Relaxed structures: ZrW2

The amount of Sc in ZrW2 was varied, by putting it in place of one Zr atom in cells of 24 and 12 atoms. In each cell the atoms and the lattice relaxed.

Sc substituting for Zr in ZrW2 (Fd-3m), 12.5% Sc, relaxed in r2SCAN (VASP):
{"group": "P-43m", "cell": {"a": 7.633}, "sites": [["Sc", "1b", 0.5, 0.5, 0.5], ["W", "4e", 0.1251, 0.1251, 0.8749], ["W", "12i", 0.125, 0.375, 0.625], ["Zr", "3d", 0, 0, 0.5], ["Zr", "4e", 0.2503, 0.2503, 0.2503]]}

Sc substituting for Zr in ZrW2 (Fd-3m), 12.5% Sc, relaxed in PBE (GPAW):
{"group": "P-43m", "cell": {"a": 7.646}, "sites": [["Sc", "1b", 0.5, 0.5, 0.5], ["W", "4e", 0.125, 0.125, 0.875], ["W", "12i", 0.125, 0.375, 0.625], ["Zr", "3d", 0, 0, 0.5], ["Zr", "4e", 0.2504, 0.2504, 0.2504]]}

Sc substituting for Zr in ZrW2 (Fd-3m), 25% Sc, relaxed in r2SCAN (VASP):
{"group": "P-4m2", "cell": {"a": 5.393, "c": 7.632}, "sites": [["Sc", "1c", 0.5, 0.5, 0.5], ["W", "4j", 0, 0.2503, 0.625], ["W", "4k", 0.2499, 0.5, 0.8749], ["Zr", "1a", 0, 0, 0], ["Zr", "2g", 0, 0.5, 0.2505]]}

Sc substituting for Zr in ZrW2 (Fd-3m), 25% Sc, relaxed in PBE (GPAW):
{"group": "P-4m2", "cell": {"a": 5.403, "c": 7.645}, "sites": [["Sc", "1c", 0.5, 0.5, 0.5], ["W", "4j", 0, 0.2503, 0.6249], ["W", "4k", 0.2499, 0.5, 0.8749], ["Zr", "1a", 0, 0, 0], ["Zr", "2g", 0, 0.5, 0.2506]]}
